Cd4Pd6SnPb (C2/m)

Cd4Pd6SnPb was derived from Mg2Pd3Sn (P-3m1) by replacing 50% of the Sn by Pb in an ordered pattern, then replacing Mg by Cd.

r2SCAN: meta-GGA DFT, gave the structure
HSE06: hybrid DFT, relaxed for itself
PBEsol: plane-wave DFT, relaxed for itself
PET-OMat-S: machine-learned potential, relaxed for itself

Computing times, on virtual CPUs of a shared AMD EPYC server
Method | k-points | One run
r2SCAN | 8×8×8 | 2.6 min on 2 CPUs
PBEsol | 8×8×8 | 2.4 min on 2 CPUs
HSE06 | 8×8×8 | 2.6 min on 16 CPUs
PET-OMat-S | n/a | under 1 s on 1 CPU
One run is the wall time to compute the 12-atom cell from scratch, at fixed geometry with those k-points, plus any analysis of its bands, orbitals and charges, which differs between methods.

HSE06 tends to make a metal's bands too wide and its moments too large, so a GGA is often nearer to measurement. The density of states is a broadened average over interpolated bands, and can be 20% or more from the value at the Fermi level itself.

data_Cd4Pd6SnPb
_symmetry_space_group_name_H-M 'C2/m'
_symmetry_Int_Tables_number 12
_cell_length_a 13.891
_cell_length_b 4.618
_cell_length_c 8.042
_cell_angle_alpha 90
_cell_angle_beta 125.09
_cell_angle_gamma 90
loop_
_atom_site_label
_atom_site_fract_x
_atom_site_fract_y
_atom_site_fract_z
Cd1 0.1765 0 0.5062
Cd2 0.6748 0 0.0121
Pd1 0.2599 0 0.2564
Pd2 0.0769 0 0.734
Pd3 0.5759 0 0.2528
Pb1 0 0 0
Sn1 0 0.5 0.5

Property | Method and value
Formation energy (eV/atom) | r2SCAN gives −0.421, HSE06 gives −0.568, PBEsol gives −0.403, PET-OMat-S gives −0.380
Volume per atom (Å³) | r2SCAN gives 17.59, HSE06 gives 17.64, PBEsol gives 17.16, PET-OMat-S gives 18.25
Bulk modulus (GPa) | PET-OMat-S gives 100
Density of states within 0.4 eV of E_F (states/eV per atom) | r2SCAN gives 0.37, HSE06 gives 0.31, PBEsol gives 0.39

It has no band gap in r2SCAN. It has none in HSE06 either.

At 0 K, PET-OMat-S finds no imaginary vibration in a supercell of 24 atoms.